Relaxed structures from a DFT study of Ga on Hf's site in HfZrO4 (Cmmm)

They can include metastable forms and reference structures, such as a clean host or a free molecule. Learned potentials proposed many of the starting structures, and made any amorphous part.

A periodic cell (GaHf11O48Zr12, charge -1), relaxed in r2SCAN:
72
Lattice="6.855 -6.8707 0 -6.855 -6.8707 0 0 0 -9.7154" pbc="T T T"
Ga 0.001 -13.731 -9.714
O 4.819 -6.872 -9.714
O 0.002 -12.425 -8.126
Zr 0.001 -10.353 -8.105
O -3.434 -8.988 -8.095
O 3.436 -8.988 -8.094
O 0.001 -8.2 -8.1
Zr -3.484 -6.872 -8.114
Zr 3.482 -6.873 -8.112
O 0.001 -5.546 -8.1
O -3.434 -4.757 -8.095
O 3.436 -4.757 -8.095
Zr 0.001 -3.379 -8.106
O 0.001 -1.315 -8.125
O -1.347 -10.315 -6.478
O 1.35 -10.315 -6.477
Hf -6.854 -6.869 -6.508
O -4.774 -6.873 -6.463
O -2.087 -6.873 -6.49
Hf 0 -6.869 -6.495
O 2.089 -6.872 -6.49
O 4.777 -6.872 -6.465
Hf -3.426 -3.438 -6.479
O -1.347 -3.43 -6.477
O 1.349 -3.431 -6.478
Hf 3.428 -3.437 -6.479
O 0.001 -12.418 -4.86
Zr 0.001 -10.314 -4.857
O -3.42 -8.987 -4.858
O 3.421 -8.987 -4.858
O 0.001 -8.196 -4.858
Zr -3.397 -6.873 -4.858
Zr 3.399 -6.873 -4.857
O 0.001 -5.55 -4.859
O -3.419 -4.759 -4.859
O 3.421 -4.759 -4.859
Zr 0.001 -3.428 -4.858
O 0.001 -1.325 -4.856
O -4.775 -6.871 -3.252
O 4.776 -6.871 -3.253
O -1.348 -10.316 -3.24
O 1.349 -10.317 -3.239
O -2.087 -6.873 -3.227
Hf 0.002 -6.874 -3.222
O 2.089 -6.873 -3.227
Hf -3.426 -3.438 -3.238
O -1.347 -3.432 -3.24
O 1.349 -3.431 -3.24
Hf 3.428 -3.439 -3.237
Hf 0.001 -0.004 -3.2
O 0 -12.426 -1.587
Zr 0 -10.354 -1.61
O -3.434 -8.988 -1.622
O 3.436 -8.988 -1.623
O 0.001 -8.201 -1.617
Zr -3.48 -6.873 -1.603
Zr 3.486 -6.873 -1.6
O 0.001 -5.546 -1.618
O -3.433 -4.757 -1.621
O 3.435 -4.757 -1.621
Zr 0 -3.389 -1.611
O 0 -1.32 -1.595
O -1.351 -10.295 0.001
O 1.352 -10.295 -0.001
O -4.818 -6.873 -0.001
O -2.104 -6.873 0
Hf 0.001 -6.869 0
O 2.106 -6.873 -0.001
Hf -3.427 -3.437 -0.001
O -1.35 -3.447 -0.001
O 1.352 -3.448 -0.001
Hf 3.428 -3.438 0

A periodic cell (GaHf11O48Zr12, charge +1), relaxed in r2SCAN:
72
Lattice="6.855 -6.8707 0 -6.855 -6.8707 0 0 0 -9.7154" pbc="T T T"
O -1.34 -10.337 -9.681
O -2.178 -6.863 -9.704
O 4.772 -6.848 -9.706
O -5.398 -6.325 -9.064
O 0.404 -12.503 -8.204
O -0.123 -1.343 -8.151
Zr 0.058 -10.215 -8.12
O 3.415 -8.966 -8.102
O -3.474 -8.938 -8.13
O 0.004 -8.188 -8.107
Zr 3.404 -6.854 -8.116
O -0.029 -5.564 -8.106
O -3.388 -4.729 -8.079
O 3.399 -4.742 -8.102
Zr -0.009 -3.425 -8.115
Zr -3.416 -6.822 -8.035
O -1.329 -10.394 -6.546
Hf -3.433 -10.289 -6.495
O 1.353 -10.294 -6.474
Hf 3.438 -10.276 -6.473
Hf 0.021 -6.857 -6.471
O 2.089 -6.869 -6.472
O -2.104 -6.848 -6.489
O 4.799 -6.812 -6.518
O -1.341 -3.432 -6.467
O 1.343 -3.42 -6.489
Hf -0.006 -0.154 -6.46
O -4.787 -6.925 -6.45
O 0.021 -12.471 -4.883
Zr -0.01 -10.364 -4.872
O -3.4 -8.97 -4.87
O 3.444 -8.962 -4.85
O -0.008 -8.226 -4.891
Zr -3.486 -6.855 -4.894
Zr 3.476 -6.846 -4.872
O 0.021 -5.582 -4.853
O -3.437 -4.752 -4.862
O 3.421 -4.738 -4.869
Zr -0.003 -3.487 -4.854
O 0.013 -1.355 -4.843
Hf -3.433 -10.291 -3.251
Hf 0.089 -6.955 -3.251
O -2.033 -6.874 -3.314
O 2.119 -6.878 -3.252
O -1.354 -10.324 -3.248
O 1.333 -10.332 -3.243
Hf 3.417 -10.288 -3.242
Hf -6.827 -6.86 -3.193
O -4.729 -6.865 -3.206
O 4.8 -6.871 -3.246
O -1.352 -3.457 -3.241
O 1.348 -3.448 -3.243
Zr -3.217 -6.852 -1.776
O -0.047 -12.474 -1.587
Zr -0.018 -10.411 -1.613
O 3.445 -8.977 -1.625
O -3.458 -8.932 -1.599
O -0.057 -8.215 -1.613
Zr 3.47 -6.855 -1.627
O -0.039 -5.589 -1.65
O -3.452 -4.784 -1.61
O 3.438 -4.738 -1.634
Zr 0.005 -3.452 -1.623
O 0.042 -1.354 -1.599
Ga 6.64 -7.079 -0.095
O 1.355 -10.269 -0.027
Hf 3.434 -10.295 -0.001
Hf 0 -6.858 -0.025
O 2.067 -6.858 -0.029
O -1.351 -3.463 -0.024
O 1.345 -3.47 -0.006
Hf 3.427 -3.434 -0.004

A periodic cell (GaHf11O48Zr12, charge +3), relaxed in r2SCAN:
72
Lattice="6.855 -6.8707 0 -6.855 -6.8707 0 0 0 -9.7154" pbc="T T T"
O -1.337 -10.347 -9.676
O 1.336 -10.347 -9.678
Hf 3.426 -10.305 -9.714
O -2.09 -6.867 -9.698
O 2.093 -6.867 -9.697
O -1.339 -3.394 -9.681
O 1.337 -3.396 -9.683
Hf 3.427 -3.437 -9.713
O -0.007 -13.032 -8.194
O 0.001 -0.804 -8.176
Zr 0 -10.118 -8.097
O -3.414 -8.979 -8.096
O 3.413 -8.977 -8.095
O 0.001 -8.166 -8.095
Zr -3.506 -6.872 -8.12
Zr 3.509 -6.872 -8.121
O 0 -5.553 -8.096
O -3.418 -4.764 -8.098
O 3.419 -4.765 -8.097
Zr 0 -3.595 -8.098
O -1.33 -10.381 -6.505
O 1.33 -10.381 -6.507
O -2.08 -6.867 -6.512
O 2.082 -6.867 -6.512
Hf -3.429 -3.438 -6.479
O -1.332 -3.362 -6.501
O 1.332 -3.362 -6.504
Hf 3.428 -3.435 -6.479
O -4.797 -6.868 -6.439
Hf -0.001 -6.86 -6.438
O 4.8 -6.871 -6.439
Hf -6.853 -6.871 -6.215
O -3.402 -8.985 -4.865
O 3.399 -8.984 -4.865
O 0.003 -8.193 -4.87
Zr -3.386 -6.871 -4.862
Zr 3.385 -6.87 -4.862
O 0.002 -5.545 -4.86
O -3.403 -4.756 -4.863
O 3.401 -4.757 -4.864
O 0.002 -12.398 -4.773
Zr 0 -10.284 -4.844
Zr 0 -3.455 -4.843
O 0.003 -1.343 -4.773
O 4.773 -6.87 -3.25
Hf 0.001 -13.738 -3.162
Hf -3.427 -10.305 -3.24
O -1.343 -10.3 -3.233
O 1.343 -10.302 -3.233
O -4.771 -6.87 -3.245
O -2.067 -6.872 -3.238
Hf 0.001 -6.877 -3.225
O 2.068 -6.873 -3.235
Hf -3.427 -3.435 -3.24
O -1.345 -3.438 -3.234
O 1.344 -3.437 -3.234
O 0.002 -12.396 -1.628
Zr -0.002 -10.32 -1.607
O -3.409 -8.985 -1.614
O 3.412 -8.987 -1.616
O 0 -8.196 -1.605
Zr -3.441 -6.87 -1.619
Zr 3.444 -6.87 -1.62
O 0 -5.544 -1.615
O -3.412 -4.755 -1.615
O 3.416 -4.754 -1.616
Zr -0.002 -3.424 -1.61
O 0.003 -1.35 -1.636
Ga 0.003 -0.01 -0.304
O -4.84 -6.878 -0.056
O 4.844 -6.881 -0.063
Hf 0.002 -6.861 -0.049

A periodic cell (GaHf11O48Zr12, charge +3, atomic moments summing to 1.7 μB), relaxed in r2SCAN:
72
Lattice="6.855 -6.8707 0 -6.855 -6.8707 0 0 0 -9.7154" pbc="T T T"
O 1.334 -10.35 -9.676
Hf -3.428 -10.298 -9.711
O -1.335 -10.347 -9.675
O -2.089 -6.868 -9.704
O 2.095 -6.868 -9.704
Hf -3.428 -3.444 -9.711
O -1.336 -3.396 -9.678
O 1.335 -3.392 -9.679
O -0.009 -13.025 -8.2
O -0.004 -0.783 -8.186
Zr 0.001 -10.108 -8.097
O -3.405 -8.976 -8.091
O 3.41 -8.974 -8.101
O 0 -8.159 -8.095
Zr -3.488 -6.872 -8.119
Zr 3.478 -6.871 -8.102
O 0 -5.568 -8.096
O -3.408 -4.767 -8.092
O 3.414 -4.769 -8.103
Zr 0.001 -3.617 -8.097
O -1.327 -10.388 -6.506
O 1.331 -10.377 -6.508
Hf 3.428 -10.298 -6.479
O -4.809 -6.868 -6.451
O -2.081 -6.869 -6.502
O 2.079 -6.869 -6.503
O -1.328 -3.356 -6.504
O 1.332 -3.366 -6.506
Hf 3.429 -3.446 -6.48
Hf 0.001 -6.863 -6.434
O 4.799 -6.87 -6.447
Hf 6.845 -6.87 -6.194
O -3.409 -8.984 -4.869
O 3.403 -8.984 -4.863
O 0.001 -8.192 -4.867
Zr -3.399 -6.871 -4.858
Zr 3.393 -6.871 -4.861
O 0.001 -5.547 -4.86
O -3.41 -4.758 -4.867
O 3.405 -4.757 -4.861
O 0.003 -12.396 -4.768
Zr 0.003 -10.282 -4.844
Zr 0.004 -3.457 -4.843
O 0.003 -1.344 -4.769
Hf -3.425 -10.303 -3.241
O -1.341 -10.294 -3.236
O 1.344 -10.295 -3.231
O -4.772 -6.87 -3.245
O -2.07 -6.872 -3.24
Hf -0.004 -6.875 -3.227
O 2.066 -6.873 -3.237
O 4.771 -6.87 -3.248
Hf 6.854 -6.869 -3.161
Hf -3.425 -3.437 -3.241
O -1.343 -3.444 -3.237
O 1.346 -3.444 -3.232
O 0.001 -12.393 -1.635
Zr -0.003 -10.321 -1.607
O -3.414 -8.985 -1.615
O 3.423 -8.981 -1.61
O 0 -8.195 -1.609
Zr -3.442 -6.87 -1.627
Zr 3.435 -6.87 -1.637
O 0.001 -5.546 -1.616
O -3.417 -4.756 -1.615
O 3.426 -4.76 -1.611
Zr -0.003 -3.423 -1.609
O 0.002 -1.351 -1.64
Ga -6.831 -6.877 -0.326
Hf -0.001 -6.865 -0.053
O 4.86 -6.879 -0.05
O -4.84 -6.876 -0.042

A periodic cell (GaHf11O48Zr12, charge +2, atomic moments summing to 0.9 μB), relaxed in r2SCAN:
72
Lattice="6.855 -6.8707 0 -6.855 -6.8707 0 0 0 -9.7154" pbc="T T T"
O -1.345 -10.336 -9.687
O -2.168 -6.865 -9.702
O -5.565 -6.341 -8.937
O -0.066 -1.279 -8.233
O 0.4 -12.46 -8.12
Zr 0.033 -10.167 -8.119
O 3.408 -8.972 -8.11
O -3.467 -8.94 -8.137
O -0.014 -8.166 -8.105
Zr 3.398 -6.858 -8.115
O -0.02 -5.562 -8.105
O -3.434 -4.761 -8.101
O 3.388 -4.748 -8.101
Zr 0.009 -3.478 -8.128
Zr -3.337 -6.845 -7.994
O -1.336 -10.384 -6.542
O 1.343 -10.278 -6.479
Hf 3.42 -10.277 -6.482
O -4.767 -6.953 -6.451
O -2.074 -6.854 -6.467
Hf 0.053 -6.855 -6.455
O 2.103 -6.877 -6.469
O 4.821 -6.851 -6.533
O -1.341 -3.391 -6.505
O 1.334 -3.395 -6.494
Hf 3.417 -3.425 -6.494
Hf 0.011 -0.147 -6.407
O 0.033 -12.477 -4.894
Zr -0.021 -10.348 -4.874
O -3.39 -8.977 -4.868
O 3.437 -8.975 -4.855
O -0.002 -8.224 -4.889
Zr -3.489 -6.867 -4.872
Zr 3.5 -6.86 -4.873
O 0.022 -5.574 -4.859
O -3.431 -4.762 -4.88
O 3.42 -4.751 -4.879
Zr -0.019 -3.487 -4.86
O 0.009 -1.352 -4.822
Hf 0.087 -6.954 -3.255
O -2.027 -6.874 -3.311
O 2.116 -6.883 -3.274
O 1.341 -3.45 -3.26
Hf 3.417 -3.433 -3.256
O 1.325 -10.351 -3.247
O -1.353 -10.343 -3.246
Hf 3.41 -10.306 -3.249
O -4.728 -6.865 -3.202
O 4.803 -6.865 -3.234
Hf -6.821 -6.847 -3.193
O -1.36 -3.472 -3.247
Zr -3.205 -6.867 -1.769
O -0.03 -5.59 -1.652
O -0.034 -12.489 -1.558
Zr -0.016 -10.404 -1.611
O 3.433 -8.987 -1.637
O -3.459 -8.94 -1.605
O -0.049 -8.218 -1.62
Zr 3.425 -6.86 -1.643
O -3.471 -4.799 -1.601
O 3.421 -4.747 -1.637
Zr 0.001 -3.466 -1.643
O 0.043 -1.366 -1.628
Ga 6.547 -7.097 -0.194
O 1.345 -10.278 -0.016
Hf 3.429 -10.291 -0.011
Hf 0.002 -6.86 -0.041
O 2.055 -6.869 -0.024
O 4.737 -6.847 -0.004
O -1.348 -3.453 -0.02
O 1.341 -3.469 -0.015
Hf 3.427 -3.441 -0.009

A periodic cell (GaHf11O48Zr12, charge -3), relaxed in r2SCAN:
72
Lattice="6.855 -6.8707 0 -6.855 -6.8707 0 0 0 -9.7154" pbc="T T T"
O -1.353 -10.314 -9.714
O -2.041 -6.871 -9.712
O 4.653 -6.872 -9.713
O -1.354 -3.43 -9.714
Zr 0.001 -10.33 -8.091
O -3.426 -8.992 -8.093
O 3.425 -8.992 -8.093
O 0.003 -8.185 -8.091
Zr -3.449 -6.872 -8.121
Zr 3.439 -6.872 -8.121
O 0.003 -5.559 -8.09
O -3.427 -4.751 -8.093
O 3.425 -4.751 -8.093
Zr 0.001 -3.416 -8.091
O 0.011 -12.302 -7.866
O 0.011 -1.442 -7.87
O -1.364 -10.229 -6.458
O 1.365 -10.226 -6.456
O -4.754 -6.873 -6.466
O -2.071 -6.872 -6.456
Hf -0.001 -6.873 -6.479
O 2.07 -6.872 -6.456
O 4.756 -6.872 -6.473
O -1.364 -3.515 -6.459
O 1.365 -3.517 -6.456
Hf -3.428 -3.437 -6.475
Hf 3.428 -3.435 -6.475
Hf -0.001 -0.002 -6.49
O 0.001 -12.391 -4.858
Zr 0.001 -10.321 -4.858
O -3.474 -8.986 -4.857
O 3.475 -8.986 -4.859
O 0 -8.19 -4.858
Zr -3.418 -6.872 -4.857
Zr 3.42 -6.872 -4.859
O 0.001 -5.554 -4.858
O -3.474 -4.758 -4.857
O 3.475 -4.758 -4.858
Zr 0.001 -3.425 -4.858
O 0.001 -1.354 -4.858
O -1.364 -10.226 -3.26
O 1.366 -10.229 -3.258
O -2.069 -6.872 -3.26
O 2.072 -6.872 -3.26
O -1.364 -3.516 -3.26
O 1.365 -3.514 -3.257
O -4.755 -6.873 -3.242
Hf 0.002 -6.872 -3.237
O 4.755 -6.873 -3.25
Hf -3.426 -3.435 -3.241
Hf 3.43 -3.437 -3.241
Hf 0.002 -0.002 -3.227
O -0.009 -12.302 -1.849
O -0.01 -1.44 -1.843
Zr 0.001 -10.33 -1.625
O -3.423 -8.992 -1.622
O 3.428 -8.992 -1.623
O -0.001 -8.185 -1.625
Zr -3.438 -6.871 -1.595
Zr 3.45 -6.872 -1.596
O -0.002 -5.559 -1.626
O -3.424 -4.751 -1.623
O 3.428 -4.752 -1.624
Zr 0.001 -3.415 -1.625
O 1.355 -10.314 -0.002
O -4.652 -6.872 -0.003
Hf 0.001 -6.872 -0.001
O 2.043 -6.871 -0.003
Hf -3.427 -3.436 -0.001
O 1.355 -3.43 -0.002
Hf 3.429 -3.437 -0.001
Ga 0.001 -0.007 -0.002

A periodic cell (GaHf11O48Zr12, charge -2, atomic moments summing to 0.8 μB), relaxed in r2SCAN:
72
Lattice="6.855 -6.8707 0 -6.855 -6.8707 0 0 0 -9.7154" pbc="T T T"
Ga -0.001 -13.728 -9.714
O -2.078 -6.876 -9.713
O 4.811 -6.872 -9.71
O 0.015 -12.412 -8.091
Zr 0.008 -10.359 -8.103
O -3.428 -8.989 -8.095
O 3.437 -8.991 -8.093
O 0.007 -8.201 -8.098
Zr -3.488 -6.873 -8.124
Zr 3.48 -6.873 -8.121
O 0.006 -5.547 -8.098
O -3.426 -4.757 -8.095
O 3.437 -4.755 -8.093
Zr 0.007 -3.38 -8.102
O 0.015 -1.334 -8.085
Hf -3.42 -10.306 -6.479
O -1.346 -10.295 -6.476
O 1.361 -10.295 -6.473
Hf -6.848 -6.871 -6.508
O -4.768 -6.873 -6.456
O -2.076 -6.874 -6.476
Hf 0.001 -6.872 -6.495
O 2.084 -6.872 -6.48
O 4.781 -6.873 -6.465
O -1.347 -3.451 -6.474
O 1.361 -3.452 -6.472
Hf -3.421 -3.442 -6.478
O 0.005 -12.409 -4.859
Zr 0.007 -10.32 -4.858
O -3.429 -8.988 -4.856
O 3.441 -8.989 -4.859
O 0.008 -8.198 -4.858
Zr -3.395 -6.874 -4.856
Zr 3.409 -6.873 -4.859
O 0.007 -5.55 -4.859
O -3.428 -4.759 -4.857
O 3.441 -4.757 -4.86
Zr 0.007 -3.426 -4.858
O 0.005 -1.335 -4.858
O -4.769 -6.872 -3.25
O 4.78 -6.871 -3.261
Hf -3.419 -10.31 -3.238
O -1.346 -10.294 -3.244
O 1.361 -10.298 -3.241
Hf -6.847 -6.873 -3.206
O -2.071 -6.874 -3.24
Hf 0.008 -6.874 -3.221
O 2.088 -6.872 -3.237
O -1.347 -3.454 -3.245
O 1.362 -3.451 -3.242
Hf -3.419 -3.438 -3.238
O -0.003 -12.413 -1.623
Zr 0.007 -10.359 -1.614
O -3.424 -8.99 -1.623
O 3.441 -8.99 -1.623
O 0.003 -8.201 -1.619
Zr -3.471 -6.874 -1.594
Zr 3.493 -6.874 -1.593
O 0.002 -5.547 -1.618
O -3.422 -4.757 -1.622
O 3.439 -4.756 -1.622
Zr 0.006 -3.384 -1.614
O -0.002 -1.336 -1.633
Hf -3.421 -10.31 -0.001
O -1.349 -10.312 0
O 1.361 -10.311 -0.001
O -4.803 -6.873 -0.006
Hf 0.006 -6.871 0
O 2.089 -6.875 -0.004
Hf -3.422 -3.437 -0.001
O -1.349 -3.434 0
O 1.362 -3.435 -0.001

A periodic cell (GaHf23O96Zr24, charge -1), relaxed in r2SCAN:
144
Lattice="-13.71 0 0 -6.855 -6.8707 9.7154 -6.855 6.8707 9.7154" pbc="T T T"
O -11.677 0.001 0
O -8.952 0.001 0.001
Hf -6.855 0.002 0.001
O -2.033 0.001 0.001
Zr -10.335 0.001 1.598
Zr -3.377 0.001 1.598
O -15.79 0.002 3.244
Hf -13.711 0.002 3.171
O -11.631 0.002 3.244
O -8.94 0.001 3.225
Hf -6.856 0.001 3.241
O -4.771 0.001 3.225
O -13.71 -1.321 4.834
Zr -10.269 0.001 4.846
Zr -3.442 0.001 4.846
O -13.71 1.325 4.834
Zr -13.71 -3.429 4.854
Zr -6.855 -3.439 4.863
O -10.277 -2.112 4.857
O -3.433 -2.112 4.857
O -6.855 -1.323 4.86
O -6.855 1.324 4.86
O -10.277 2.114 4.856
O -3.433 2.114 4.856
Zr -13.71 3.433 4.854
Hf -13.71 0.002 6.449
Hf -17.138 -3.433 6.478
O -15.056 -3.431 6.477
O -12.364 -3.432 6.477
Hf -10.282 -3.433 6.478
O -8.204 -3.438 6.476
O -5.506 -3.439 6.476
O -15.792 0.001 6.466
O -11.628 0.001 6.466
O -8.938 0.001 6.478
Hf -6.855 0 6.495
O -4.772 0.001 6.478
Hf -17.138 3.435 6.477
O -15.056 3.435 6.477
O -12.364 3.435 6.477
Hf -10.282 3.435 6.477
O -8.205 3.439 6.475
O -5.506 3.439 6.475
O -6.856 -5.553 8.146
O -13.71 -5.545 8.099
O -17.14 -4.751 8.097
O -10.28 -4.751 8.097
Zr -6.855 -3.479 8.107
Zr -13.71 -3.43 8.095
O -17.131 -2.11 8.094
O -10.29 -2.11 8.094
O -13.71 -1.318 8.088
O -6.855 -1.323 8.097
Zr -17.133 0.001 8.092
Zr -10.287 0.001 8.092
O -13.71 1.321 8.089
O -6.855 1.324 8.097
O -17.13 2.112 8.094
O -10.29 2.112 8.094
Zr -13.71 3.434 8.095
Zr -6.856 3.482 8.106
O -17.14 4.753 8.096
O -10.28 4.753 8.096
O -13.71 5.548 8.099
O -6.856 5.553 8.14
Ga -20.564 -6.866 9.717
O -11.614 -6.869 9.716
O -19.214 -3.415 9.716
Hf -17.141 -3.431 9.716
O -15.055 -3.429 9.716
O -12.365 -3.43 9.716
Hf -10.279 -3.432 9.716
O -8.206 -3.415 9.716
O -18.475 0.002 9.716
O -15.789 0.001 9.716
Hf -13.71 0.002 9.716
O -11.631 0.002 9.716
O -8.945 0.001 9.716
Hf -6.855 0.002 9.716
O -19.214 3.417 9.716
Hf -17.141 3.434 9.716
O -15.055 3.433 9.716
O -12.365 3.433 9.716
Hf -10.279 3.434 9.716
O -8.207 3.417 9.716
O -20.564 -5.552 11.287
O -13.71 -5.545 11.333
O -17.14 -4.751 11.335
O -10.28 -4.751 11.335
Zr -20.565 -3.479 11.326
Zr -13.71 -3.43 11.337
O -17.131 -2.11 11.338
O -10.29 -2.11 11.338
O -20.565 -1.322 11.335
O -13.71 -1.318 11.343
Zr -17.133 0.001 11.34
Zr -10.287 0.001 11.34
O -20.565 1.324 11.335
O -13.71 1.321 11.343
O -17.13 2.112 11.338
O -10.29 2.112 11.338
Zr -13.71 3.433 11.337
Zr -20.565 3.483 11.326
O -17.14 4.753 11.335
O -10.28 4.753 11.335
O -13.71 5.548 11.333
O -20.564 5.554 11.29
Hf -20.565 0.002 12.937
O -21.914 -3.438 12.956
O -19.216 -3.438 12.956
Hf -17.138 -3.433 12.955
O -15.056 -3.432 12.955
O -12.364 -3.432 12.955
Hf -10.282 -3.433 12.955
O -22.648 0.001 12.954
O -18.482 0.001 12.954
O -15.792 0.001 12.966
Hf -13.71 0.001 12.983
O -11.628 0.002 12.966
O -21.914 3.441 12.957
O -19.216 3.44 12.957
Hf -17.138 3.436 12.955
O -15.056 3.435 12.955
O -12.364 3.435 12.955
Hf -10.282 3.436 12.955
Zr -13.71 -3.43 14.578
O -23.988 -2.112 14.576
O -17.143 -2.112 14.576
O -20.565 -1.322 14.572
O -13.71 -1.322 14.597
Zr -23.979 0.001 14.586
Zr -17.151 0.001 14.586
O -20.565 1.325 14.572
O -13.71 1.325 14.597
O -23.987 2.114 14.576
O -17.143 2.114 14.576
O -22.649 0.001 16.207
Hf -20.565 0.002 16.191
O -18.48 0.002 16.207
O -15.79 0.002 16.188
O -11.63 0.002 16.188
Hf -13.71 0 16.263
Zr -24.043 0.001 17.834
Zr -17.085 0.001 17.835

A periodic cell (GaHf23O96Zr24, charge +1), relaxed in r2SCAN:
144
Lattice="-13.71 0 0 -6.855 -6.8707 9.7154 -6.855 6.8707 9.7154" pbc="T T T"
O -9.051 0.002 0.018
Hf -6.871 -0.005 0.009
O -2.08 0.008 0.016
Zr -3.444 -0.013 1.615
Zr -10.275 0.043 1.726
O -15.767 0.049 3.21
O -8.95 0.014 3.249
Hf -6.836 -0.004 3.25
O -4.77 -0.012 3.245
Hf -13.703 -0.147 3.253
O -11.629 -0.057 3.312
O -6.861 -1.341 4.849
O -13.701 1.279 4.831
Zr -13.705 3.385 4.847
O -17.128 -2.117 4.856
O -10.269 -2.11 4.871
O -13.721 -1.358 4.87
Zr -17.119 0.001 4.858
Zr -10.281 0.006 4.909
O -6.855 1.305 4.864
O -17.131 2.112 4.869
O -10.274 2.118 4.859
Zr -6.845 3.425 4.863
O -15.061 -3.463 6.479
O -12.363 -3.457 6.479
O -8.2 -3.463 6.48
O -5.512 -3.463 6.484
Hf -17.147 -3.429 6.474
Hf -10.278 -3.439 6.478
O -15.784 -0.001 6.475
Hf -13.71 0.002 6.488
O -11.63 -0.008 6.495
O -8.927 -0.01 6.498
Hf -6.842 -0.048 6.484
O -4.758 -0.014 6.467
Hf -17.139 3.439 6.472
O -15.056 3.431 6.471
O -12.367 3.424 6.473
Hf -10.275 3.434 6.485
O -8.194 3.433 6.481
O -5.499 3.432 6.477
O -13.758 -5.576 8.087
O -6.89 -5.607 8.133
O -17.15 -4.785 8.109
O -10.275 -4.767 8.095
Zr -6.863 -3.539 8.108
Zr -13.705 -3.443 8.096
O -17.116 -2.118 8.093
O -10.271 -2.124 8.103
O -6.854 -1.354 8.104
O -13.713 -1.334 8.096
Zr -17.13 0.002 8.095
Zr -10.276 -0.01 8.107
O -13.714 1.312 8.098
O -6.834 1.299 8.083
O -17.132 2.126 8.092
O -10.289 2.104 8.096
Zr -13.712 3.419 8.096
Zr -6.847 3.412 8.097
O -17.171 4.804 8.114
O -10.282 4.757 8.102
O -13.755 5.543 8.099
O -6.801 5.515 8.13
Ga -7.072 6.655 9.62
O -12.355 -3.454 9.711
Hf -10.268 -3.45 9.717
O -19.195 -3.41 9.699
Hf -17.117 -3.427 9.723
O -15.044 -3.443 9.717
O -18.474 0.006 9.71
O -15.789 0.004 9.715
Hf -13.711 -0.013 9.726
O -11.626 -0.011 9.717
O -8.922 -0.009 9.711
Hf -6.839 0.002 9.686
O -19.223 3.409 9.723
Hf -17.145 3.442 9.718
O -15.064 3.438 9.714
O -12.372 3.433 9.714
Hf -10.289 3.425 9.714
O -8.209 3.404 9.696
O -11.649 6.862 9.702
O -8.18 -3.482 9.757
O -19.121 -6.329 10.39
O -20.148 -5.623 11.254
O -13.73 -5.561 11.334
O -10.307 -4.775 11.329
Zr -13.69 -3.44 11.337
Zr -20.492 -3.348 11.316
O -17.134 -2.099 11.332
O -10.262 -2.125 11.337
O -20.535 -1.324 11.332
O -13.707 -1.333 11.338
Zr -17.14 0.017 11.329
Zr -10.261 -0.009 11.305
O -20.568 1.307 11.332
O -13.716 1.313 11.34
O -17.134 2.133 11.341
O -10.282 2.102 11.334
Zr -20.587 3.436 11.323
Zr -13.717 3.421 11.336
O -10.287 4.748 11.339
O -17.195 4.802 11.309
O -20.69 5.527 11.288
O -13.736 5.547 11.334
O -17.094 -4.734 11.361
O -21.875 -3.542 12.895
Hf -10.266 -3.46 12.943
O -22.641 -0.007 12.947
O -15.785 -0.004 12.95
O -11.632 -0.008 12.917
O -19.233 3.46 12.95
O -12.347 -3.457 12.955
O -19.197 -3.417 12.965
Hf -17.113 -3.405 12.969
O -15.037 -3.422 12.959
Hf -20.552 0.008 12.955
O -18.472 -0.001 12.96
Hf -13.719 -0.016 12.967
O -21.918 3.409 12.967
O -15.068 3.44 12.952
O -12.371 3.425 12.955
Hf -10.289 3.422 12.952
Hf -17.151 3.46 12.955
Zr -10.332 -0.007 14.495
O -23.972 -2.117 14.555
O -17.122 -2.101 14.59
O -20.557 -1.348 14.558
O -13.679 -1.331 14.585
Zr -17.103 0.008 14.567
O -20.536 1.298 14.577
O -13.691 1.304 14.587
O -17.143 2.118 14.56
O -10.292 2.099 14.575
Zr -20.571 3.388 14.579
Zr -13.717 3.418 14.577
O -22.596 -0.008 16.107
Hf -20.48 -0.042 16.18
O -18.454 -0.005 16.197
O -15.767 -0.016 16.199
Hf -13.679 0 16.233
O -11.582 -0.001 16.209
Zr -23.788 0.016 17.641
Zr -17.104 -0.001 17.814
